Computed properties of Li2MnCl4 (I-4)

Li2MnCl4 was modelled from Ag2MnI4 (I-4) by replacing I by Cl, then replacing Ag by Li.

Method
VASP relaxed the cell in HSE06, with PBE PAW potentials (Li_sv, Cl, Mn_pv), a 520 eV cutoff, Gaussian smearing of 0.02 eV, 25% exact exchange screened at 0.2 1/Å, and energies, forces and stresses corrected to twice the k-points along each axis by r2SCAN's change. That geometry also served for G0W0@HSE06 (VASP).

Computing times, on virtual CPUs of a shared Intel Xeon server
Method | k-points | One run
HSE06 (VASP) | 3×3×3 | not given
r2SCAN (VASP) | 7×7×7 | not given
SCAN (GPAW) | 7×7×7 | 8.9 min on 8 CPUs
TASK (GPAW) | 7×7×7 | 5.7 min on 4 CPUs
sX-LDA (VASP) | 3×3×3 | not given
G0W0@HSE06 (VASP) | 3×3×3 | not given
evGW0@r2SCAN (VASP) | 3×3×3 | not given
PBEsol+DMFT (w2dynamics) | 6×6×6 | not given
One run is the wall time to compute the 7-atom cell from scratch, at fixed geometry with those k-points, plus any analysis of its bands, orbitals and charges, which differs between methods. Semilocal runs correct the energies, forces and stresses of HSE06 (VASP) and sX-LDA (VASP) for a coarse k-mesh, and a single run's time leaves them out. DMFT's k-points and times are for primitive cells, which can have fewer atoms, and one run covers its bands and all the iterations of its loop.

The G0W0@HSE06 gap is rough, as its basis and k-mesh aren't fully converged. The formation energy's elemental references include antiferromagnetic fcc Mn. The HSE06 k-mesh is coarse, which can put its gap about 0.05 eV off. Bulk Li2MnCl4 was computed with parallel spins. At its relaxed geometry under PBEsol, the lower of two antiparallel starts ends within 15 meV per magnetic atom, so the true order is left open.

Structure
The crystal is tetragonal (I-4). Its primitive cell in JSON:
{"lattice_angstrom": [[-2.782, 2.782, 5.5775], [2.782, -2.782, 5.5775], [2.782, 2.782, -5.5775]], "species": ["Mn", "Li", "Li", "Cl", "Cl", "Cl", "Cl"], "fractional": [[0.5, 0.5, 0.0], [0.0, 0.0, 0.0], [0.25, 0.75, 0.5], [0.36, 0.8595, 0.9781], [0.1405, 0.1186, 0.5004], [0.8814, 0.3818, 0.0219], [0.6182, 0.64, 0.4996]]}

Properties
Property | Method and value
Band gap (eV) | HSE06 gives 5.78, G0W0@HSE06 gives 7.31
Formation energy (eV/atom) | HSE06 gives −1.774
Spin moment per atom (μB) | HSE06 gives 0.71
Volume per atom (Å³) | HSE06 gives 24.67

In HSE06 the valence edge is mainly Cl p and Mn d. The self-consistent evGW0@r2SCAN in the program VASP gives a band gap of 7.18 eV. PBEsol in the program GPAW disagrees on the band gap, giving 2.77 eV. Local-orbital PBEsol in the program SIESTA disagrees on the band gap, giving 2.83 eV. Dynamical mean-field theory (PBEsol+DMFT in w2dynamics; U = 6.8 eV and J = 0.76 eV on Mn d; a static U of 4 eV on Cl p) describes the paramagnet at 600 K. Such results depend on U and J, and a gap is typically 0.6 eV off. The paramagnet is an insulator, whose states are 42% Mn d just below the gap and 84% just above. It has a gap of about 6.0 eV and unscreened d moments of up to 4.9 μB.

Stability
At 0 K, local-orbital PBEsol in the program SIESTA finds no imaginary vibration at the zone centre.